Relaxed structures: HfZr2TiO8

In HfZr2TiO8, every Ti atom was replaced by V or Ge. Each began in the structure of HfZr2TiO8, and the atoms and the lattice relaxed within its symmetry.

HfZr2GeO8 (Amm2), unstable to distortion according to a learned potential, relaxed in PBEsol (VASP):
{"group": "Amm2", "cell": {"a": 3.561, "b": 6.903, "c": 10.564}, "sites": [["Ge", "2b", 0.5, 0, 0.5059], ["Hf", "2b", 0.5, 0, 0.0015], ["O", "2a", 0, 0, 0.0934], ["O", "2a", 0, 0, 0.3353], ["O", "2a", 0, 0, 0.5802], ["O", "2a", 0, 0, 0.851], ["O", "4e", 0.5, 0.2299, 0.414], ["O", "4e", 0.5, 0.241, 0.6542], ["Zr", "4d", 0, 0.2466, 0.2482]]}
